Relaxed structures: AuIn2

A uniaxial stress strained AuIn2 along [0001]. Positive strain is tensile. The atoms and the rest of the lattice relaxed, so that the only stress is the imposed one.

AuIn2 (R3m), unstable to distortion according to a learned potential, relaxed in PBE (VASP):
{"group": "R3m", "cell": {"a": 3.711, "c": 19.005}, "sites": [["Au", "3a", 0, 0, 0.2223], ["In", "3a", 0, 0, 0.7875], ["In", "3a", 0, 0, 0.9902]]}

AuIn2 (R3m), -1.5% uniaxial strain along [0001], relaxed in PBE (VASP):
{"group": "R3m", "cell": {"a": 3.746, "c": 18.717}, "sites": [["Au", "3a", 0, 0, 0.2223], ["In", "3a", 0, 0, 0.7875], ["In", "3a", 0, 0, 0.9902]]}

AuIn2 (R3m), -0.75% uniaxial strain along [0001], relaxed in PBE (VASP):
{"group": "R3m", "cell": {"a": 3.727, "c": 18.86}, "sites": [["Au", "3a", 0, 0, 0.2223], ["In", "3a", 0, 0, 0.7875], ["In", "3a", 0, 0, 0.9902]]}

AuIn2 (R3m), +0.75% uniaxial strain along [0001], relaxed in PBE (VASP):
{"group": "R3m", "cell": {"a": 3.695, "c": 19.145}, "sites": [["Au", "3a", 0, 0, 0.2223], ["In", "3a", 0, 0, 0.7875], ["In", "3a", 0, 0, 0.9902]]}

AuIn2 (R3m), +1.5% uniaxial strain along [0001], relaxed in PBE (VASP):
{"group": "R3m", "cell": {"a": 3.676, "c": 19.288}, "sites": [["Au", "3a", 0, 0, 0.2222], ["In", "3a", 0, 0, 0.7874], ["In", "3a", 0, 0, 0.9903]]}

AuIn2 (R3m), +1.5% uniaxial strain along [0001], other dimensions held, relaxed in PBE (VASP):
{"group": "R3m", "cell": {"a": 3.711, "c": 19.288}, "sites": [["Au", "3a", 0, 0, 0.2223], ["In", "3a", 0, 0, 0.788], ["In", "3a", 0, 0, 0.9898]]}
